Crystal record: RuIrAg2Al5 (Pmm2)

This crystal was modelled from RuRhCu2Al5 (Pmm2; itself made from Al2Cu by substitution) by replacing Rh by Ir, then replacing Cu by Ag.

VASP relaxed the cell in PBEsol, with PBE PAW potentials (Al, Ru_pv, Ag, Ir), a 500 eV cutoff, Gaussian smearing of 0.1 eV. That geometry also served for r2SCAN (VASP). A copy was also relaxed with the machine-learned potential PET-OMat-S.

Computing times, on virtual CPUs of a shared server
Method | k-points | One run
PBEsol (VASP) | 8×8×4 | 3.1 min on 4 CPUs
r2SCAN (VASP) | 8×8×4 | 12 min on 12 CPUs
PET-OMat-S | n/a | under 1 s on 1 CPU
One run is the wall time to compute the 9-atom cell from scratch, at fixed geometry with those k-points, plus any analysis of its bands, orbitals and charges, which differs between methods.

A machine-learned potential finds that this structure, once disturbed, distorts and gains at least 366 meV per atom. The density of states is a broadened average over interpolated bands, and can be 20% or more from the value at the Fermi level itself. Bulk RuIrAg2Al5 was computed with parallel spins. At its relaxed geometry under PBEsol, one antiparallel start ends within 15 meV per magnetic atom, so the true order is left open.

The crystal is orthorhombic (Pmm2). Its primitive cell in POSCAR format:
RuIrAg2Al5
1.0
4.2911 0 0
0 4.2071 0
0 0 8.9545
Al Ag Ru Ir
5 2 1 1
Direct
0.5 0 0.1434
0 0.5 0.1548
0.5 0 0.5195
0 0.5 0.4961
0 0.5 0.8407
0 0 0.331
0 0 0.6617
0.5 0 0.8441
0 0 0.0088

Method | Formation energy (eV/atom) | Spin moment per atom (μB) | Volume per atom (Å³) | Density of states at E_F (states/eV per atom)
PBEsol | 0.129 | 0.08 | 17.96 | 0.68
PET-OMat-S | 0.109 | n/a | 18.62 | n/a
r2SCAN | n/a | 0.18 | n/a | 0.53

It has no band gap in PBEsol.

At 0 K, PET-OMat-S finds it unstable, with imaginary vibration at the zone centre (down to 149i cm⁻¹). In PBEsol it is unstable against its elements.